Computed properties of FeCoPt2 (I4/mmm)

The starting structure is a calculated one from the Alexandria database (agm004291011).

How was it computed?
The geometry is from PBEsol (our DFT code, 420 eV cutoff) under symmetry constraints. Single-point runs followed with the hybrid HSE06 (our DFT code) and PBEsol+SOC (VASP).

Computing times, on virtual CPUs of a shared AMD EPYC server
Method | k-points | One run
PBEsol (our DFT code) | 14×14×14 | 76 s on 1 CPU
PBEsol+SOC (VASP) | 14×14×14 | not given
r2SCAN (VASP) | 14×14×14 | not given
HSE06 (our DFT code) | 13×13×13 | 42 s on 16 CPUs
PBEsol+DMFT (w2dynamics) | 10×10×10 | not given
One run is the wall time to compute the 4-atom cell from scratch, at fixed geometry with those k-points, plus any analysis of its bands, orbitals and charges, which differs between methods. DMFT's k-points and times are for primitive cells, which can have fewer atoms, and one run covers its bands and all the iterations of its loop.

HSE06 tends to make a metal's bands too wide and its moments too large, so a GGA is often nearer to measurement. The density of states is a broadened average over interpolated bands, and can be 20% or more from the value at the Fermi level itself. Bulk FeCoPt2 was computed with parallel spins. At its relaxed geometry under PBEsol, the lower of two antiparallel starts ends within 15 meV per magnetic atom, so the true order is left open.

Where are the atoms?
The crystal is tetragonal (I4/mmm). Its primitive cell in POSCAR format:
FeCoPt2
1.0
-1.8867 1.8867 3.71
1.8867 -1.8867 3.71
1.8867 1.8867 -3.71
Fe Co Pt
1 1 2
Direct
0 0 0
0.5 0.5 0
0.75 0.25 0.5
0.25 0.75 0.5

What does the calculation predict?
Property | Method and value
Formation energy (eV/atom) | PBEsol gives −0.156
Spin moment per atom (μB) | PBEsol gives 1.37, HSE06 gives 1.58, PBEsol+SOC gives 1.35
Volume per atom (Å³) | PBEsol gives 13.21
Bulk modulus (GPa) | PBEsol gives 243
Density of states at E_F (states/eV per atom) | PBEsol gives 0.70, HSE06 gives 0.29, PBEsol+SOC gives 0.76

It has no band gap in PBEsol, and the states at the Fermi level are mainly Co d, Fe d and Pt d. It has none in HSE06 either. Dynamical mean-field theory (PBEsol+DMFT in w2dynamics; U = 7.3 eV and J = 0.88 eV on Co d; U = 6.6 eV and J = 0.82 eV on Fe d) describes the paramagnet at 600 K. Such results depend on U and J. The paramagnet is a bad metal, in which d electrons of Fe scatter too strongly to form quasiparticles, so it has no mass enhancement. It has unscreened d moments of up to 2.6 μB.

What is known of its stability?
At 0 K, PBEsol finds no imaginary vibration at the zone centre, though the machine-learned potential SevenNet-l3i5 finds it unstable, with imaginary vibration at the zone centre (down to 95i cm⁻¹).